Relaxed structures: LuBi

The amount of Si in LuBi was varied, by putting it in place of one Bi atom in cells of 32, 16 and 8 atoms. In each cell the atoms and the lattice relaxed.

LuBi (Fm-3m), relaxed in PBEsol+D3 (GPAW):
{"group": "Fm-3m", "cell": {"a": 6.09}, "sites": [["Bi", "4a", 0, 0, 0], ["Lu", "4b", 0, 0, 0.5]]}

LuBi (Fm-3m), relaxed in revTPSS (VASP) (doubtful: the result may have an error that comes from the set-up or the analysis):
{"group": "Fm-3m", "cell": {"a": 5.929}, "sites": [["Bi", "4a", 0, 0, 0], ["Lu", "4b", 0, 0, 0.5]]}

Si substituting for Bi in LuBi (Fm-3m), 6.25% Si, relaxed in r2SCAN (VASP):
{"group": "Im-3m", "cell": {"a": 12.354}, "sites": [["Bi", "6b", 0, 0, 0.5], ["Bi", "24h", 0, 0.2499, 0.2499], ["Lu", "8c", 0.25, 0.25, 0.25], ["Lu", "12d", 0, 0.25, 0.5], ["Lu", "12e", 0, 0, 0.2351], ["Si", "2a", 0, 0, 0]]}

Si substituting for Bi in LuBi (Fm-3m), 6.25% Si, relaxed in PBEsol (VASP):
{"group": "Im-3m", "cell": {"a": 12.211}, "sites": [["Bi", "6b", 0, 0, 0.5], ["Bi", "24h", 0, 0.2499, 0.2499], ["Lu", "8c", 0.25, 0.25, 0.25], ["Lu", "12d", 0, 0.25, 0.5], ["Lu", "12e", 0, 0, 0.2352], ["Si", "2a", 0, 0, 0]]}

Si substituting for Bi in LuBi (Fm-3m), 12.5% Si, relaxed in r2SCAN (VASP):
{"group": "Fm-3m", "cell": {"a": 12.294}, "sites": [["Bi", "4b", 0, 0, 0.5], ["Bi", "24d", 0, 0.25, 0.25], ["Lu", "8c", 0.25, 0.25, 0.25], ["Lu", "24e", 0, 0, 0.2376], ["Si", "4a", 0, 0, 0]]}

Si substituting for Bi in LuBi (Fm-3m), 12.5% Si, relaxed in PBEsol (VASP):
{"group": "Fm-3m", "cell": {"a": 12.148}, "sites": [["Bi", "4b", 0, 0, 0.5], ["Bi", "24d", 0, 0.25, 0.25], ["Lu", "8c", 0.25, 0.25, 0.25], ["Lu", "24e", 0, 0, 0.2376], ["Si", "4a", 0, 0, 0]]}

Si substituting for Bi in LuBi (Fm-3m), 25% Si, relaxed in r2SCAN (VASP):
{"group": "Pm-3m", "cell": {"a": 6.091}, "sites": [["Bi", "3c", 0, 0.5, 0.5], ["Lu", "1b", 0.5, 0.5, 0.5], ["Lu", "3d", 0, 0, 0.5], ["Si", "1a", 0, 0, 0]]}

Si substituting for Bi in LuBi (Fm-3m), 25% Si, relaxed in PBEsol (VASP):
{"group": "Pm-3m", "cell": {"a": 6.02}, "sites": [["Bi", "3c", 0, 0.5, 0.5], ["Lu", "1b", 0.5, 0.5, 0.5], ["Lu", "3d", 0, 0, 0.5], ["Si", "1a", 0, 0, 0]]}

Si substituting for Bi in LuBi (Fm-3m), 25% Si, relaxed in PBEsol+D3 (GPAW):
{"group": "Pm-3m", "cell": {"a": 5.978}, "sites": [["Bi", "3c", 0, 0.5, 0.5], ["Lu", "1b", 0.5, 0.5, 0.5], ["Lu", "3d", 0, 0, 0.5], ["Si", "1a", 0, 0, 0]]}

Si substituting for Bi in LuBi (Fm-3m), 25% Si, relaxed in revTPSS (VASP) (doubtful: the result may have an error that comes from the set-up or the analysis):
{"group": "Pm-3m", "cell": {"a": 5.81}, "sites": [["Bi", "3c", 0, 0.5, 0.5], ["Lu", "1b", 0.5, 0.5, 0.5], ["Lu", "3d", 0, 0, 0.5], ["Si", "1a", 0, 0, 0]]}
